Relaxed structures: ScAlN2

Films of ScAlN2 with (11-20) faces were cut to different thicknesses. Each has the bulk's composition, and bare surfaces. The in-plane lattice was held at the bulk's, and all atoms relaxed.

The (11-20) surface of ScAlN2 (P3m1), 5.0 Å film, relaxed in PBE (VASP):
12
Lattice="5.2098 0 0 0 5.7849 0 0 0 16.3398" pbc="T T F"
Sc 5.166 0.996 6.428
N 4.499 2.898 6.445
N 1.981 1.039 6.647
Al 2.725 2.701 6.803
Al 2.592 0.041 8.17
N 4.518 0.066 8.17
N 2.133 3.903 8.17
Sc 5.153 3.86 8.17
Al 2.725 2.701 9.537
N 1.981 1.039 9.692
Sc 5.166 0.996 9.912
N 4.499 2.898 9.894

The (11-20) surface of ScAlN2 (P3m1), 6.7 Å film, relaxed in PBE (VASP):
16
Lattice="5.2098 0 0 0 5.7849 0 0 0 18.0098" pbc="T T F"
Sc 5.164 0.991 6.385
N 4.486 2.877 6.459
N 1.952 1.054 6.709
Al 2.734 2.686 6.916
Al 2.612 0.013 8.129
N 4.518 0.046 8.091
Sc 5.162 3.863 8.134
N 2.13 3.897 8.208
N 2.13 1.004 9.802
Sc 5.162 0.97 9.876
Al 2.612 2.906 9.881
N 4.518 2.938 9.918
Al 2.734 5.578 11.093
N 1.952 3.947 11.3
Sc 5.164 3.883 11.625
N 4.486 5.769 11.551

The (11-20) surface of ScAlN2 (P3m1), 8.3 Å film, relaxed in PBE (VASP):
20
Lattice="5.2098 0 0 0 5.7849 0 0 0 19.6797" pbc="T T F"
Sc 5.159 0.982 6.376
N 4.463 2.868 6.417
N 1.931 1.05 6.756
Al 2.727 2.677 6.923
N 4.516 0.036 8.082
Sc 5.167 3.859 8.079
Al 2.612 0.02 8.196
N 2.128 3.895 8.229
N 2.145 0.979 9.84
Sc 5.16 0.971 9.84
Al 2.64 2.906 9.84
N 4.544 2.935 9.84
Al 2.612 0.02 11.483
N 2.128 3.895 11.451
N 4.516 0.036 11.598
Sc 5.167 3.859 11.601
Al 2.727 2.677 12.757
N 1.931 1.05 12.923
Sc 5.159 0.982 13.304
N 4.463 2.868 13.263

The (11-20) surface of ScAlN2 (P3m1), 10.0 Å film, relaxed in PBE (VASP):
24
Lattice="5.2098 0 0 0 5.7849 0 0 0 21.3496" pbc="T T F"
Sc 5.148 0.979 6.362
N 4.446 2.859 6.416
N 1.906 1.054 6.79
Al 2.719 2.672 6.956
N 4.498 0.025 8.055
Sc 5.166 3.854 8.069
Al 2.605 0.009 8.209
N 2.122 3.891 8.259
Sc 5.174 0.974 9.786
N 4.554 2.929 9.829
N 2.147 0.984 9.866
Al 2.651 2.909 9.899
Al 2.651 0.016 11.451
N 4.554 0.036 11.521
N 2.147 3.877 11.484
Sc 5.174 3.867 11.563
N 2.122 0.999 13.091
Al 2.605 2.901 13.141
Sc 5.166 0.962 13.281
N 4.498 2.917 13.295
Al 2.719 5.565 14.394
N 1.906 3.947 14.559
N 4.446 5.752 14.933
Sc 5.148 3.871 14.987
